Computed properties of Sr2AgAu4Sb3 (P-4m2)

Sr2AgAu4Sb3 was modelled from Ba2AgAu4Sb3 (P-4m2) by replacing Ba by Sr.

How was it computed?
We optimised the atoms and lattice with plane-wave r2SCAN in our DFT code, keeping the symmetry. For comparison we relaxed it with PBEsol (our DFT code) and the machine-learned potential PET-MAD-S 1.6.

Computing times, on virtual CPUs of a shared AMD EPYC server
Method | k-points | One run
r2SCAN (our DFT code) | 7×7×3 | 70 s on 1 CPU
PBEsol (our DFT code) | 7×7×3 | 44 s on 1 CPU
MN15-L (VASP) | 7×7×3 | not given
r2SCAN+SOC (our DFT code) | 7×7×3 | 94 s on 2 CPUs
HSE06 (our DFT code) | 7×7×3 | 72 s on 8 CPUs
PET-MAD-S 1.6 | n/a | under 1 s on 1 CPU
One run is the wall time to compute the 10-atom cell from scratch, at fixed geometry with those k-points, plus any analysis of its bands, orbitals and charges, which differs between methods.

A machine-learned potential finds that this structure, once disturbed, distorts and gains at least 9 meV per atom. The density of states is a broadened average over interpolated bands, and can be 20% or more from the value at the Fermi level itself.

Where are the atoms?
data_Sr2AgAu4Sb3
_symmetry_space_group_name_H-M 'P-4m2'
_symmetry_Int_Tables_number 115
_cell_length_a 4.67
_cell_length_b 4.67
_cell_length_c 11.406
_cell_angle_alpha 90
_cell_angle_beta 90
_cell_angle_gamma 90
loop_
_atom_site_label
_atom_site_fract_x
_atom_site_fract_y
_atom_site_fract_z
Ag1 0 0 0
Sb1 0.5 0.5 0
Sb2 0.5 0 0.3649
Sr1 0 0.5 0.2564
Au1 0.5 0.5 0.5
Au2 0 0 0.5
Au3 0.5 0 0.1323

What is known of its stability?
At 0 K, r2SCAN finds it unstable, with imaginary vibration at the zone centre (down to 39i cm⁻¹).

What does the calculation predict?
Property | Method and value
Formation energy (eV/atom) | r2SCAN gives −0.574, PBEsol gives −0.523, PET-MAD-S 1.6 gives −0.568
Volume per atom (Å³) | r2SCAN gives 24.87, PBEsol gives 24.14, PET-MAD-S 1.6 gives 24.77
Density of states at E_F (states/eV per atom) | r2SCAN gives 0.28, PBEsol gives 0.32
Highest phonon at Γ (cm⁻¹) | r2SCAN gives 175, PBEsol gives 183, PET-MAD-S 1.6 gives 177

It has no band gap in r2SCAN. It has none in HSE06 either.